Relaxed structures: Zr2TiSiO8

In Zr2TiSiO8, every Ti atom was replaced by Ge, Nb or Hf. Each began in the structure of Zr2TiSiO8, and the atoms and the lattice relaxed within its symmetry.

Zr2HfSiO8 (Cmmm), held on the lattice of Zr2TiSiO8, relaxed in PBE:
{"group": "Cmmm", "cell": {"a": 6.557, "b": 6.649, "c": 6.142}, "sites": [["Hf", "2c", 0, 0.5, 0.5], ["O", "4g", 0.2232, 0, 0], ["O", "4h", 0.1936, 0, 0.5], ["O", "8n", 0, 0.3156, 0.2203], ["Si", "2b", 0, 0.5, 0], ["Zr", "4k", 0, 0, 0.2398]]}
